Relaxed structures: CaZn2P2

A uniaxial stress strained CaZn2P2 along [0001]. Positive strain is tensile. The atoms and the rest of the lattice relaxed, so that the only stress is the imposed one.

CaZn2P2 (P-3m1), relaxed in PBEsol+D3(BJ) (GPAW):
{"group": "P-3m1", "cell": {"a": 3.939, "c": 6.624}, "sites": [["Ca", "1a", 0, 0, 0], ["P", "2d", "1/3", "2/3", 0.2596], ["Zn", "2d", "1/3", "2/3", 0.6331]]}

CaZn2P2 (P-3m1), -1% uniaxial strain along [0001], relaxed in PBEsol+D3(BJ) (GPAW):
{"group": "P-3m1", "cell": {"a": 3.946, "c": 6.558}, "sites": [["Ca", "1a", 0, 0, 0], ["P", "2d", "1/3", "2/3", 0.2587], ["Zn", "2d", "1/3", "2/3", 0.6342]]}

CaZn2P2 (P-3m1), -2% uniaxial strain along [0001], relaxed in PBEsol+D3(BJ) (GPAW):
{"group": "P-3m1", "cell": {"a": 3.954, "c": 6.492}, "sites": [["Ca", "1a", 0, 0, 0], ["P", "2d", "1/3", "2/3", 0.2578], ["Zn", "2d", "1/3", "2/3", 0.6353]]}

CaZn2P2 (P-3m1), -3% uniaxial strain along [0001], relaxed in PBEsol+D3(BJ) (GPAW):
{"group": "P-3m1", "cell": {"a": 3.962, "c": 6.426}, "sites": [["Ca", "1a", 0, 0, 0], ["P", "2d", "1/3", "2/3", 0.2569], ["Zn", "2d", "1/3", "2/3", 0.6366]]}

CaZn2P2 (P-3m1), -3% uniaxial strain along [0001], other dimensions held, relaxed in PBEsol+D3(BJ) (GPAW):
{"group": "P-3m1", "cell": {"a": 3.939, "c": 6.426}, "sites": [["Ca", "1a", 0, 0, 0], ["P", "2d", "1/3", "2/3", 0.2566], ["Zn", "2d", "1/3", "2/3", 0.636]]}
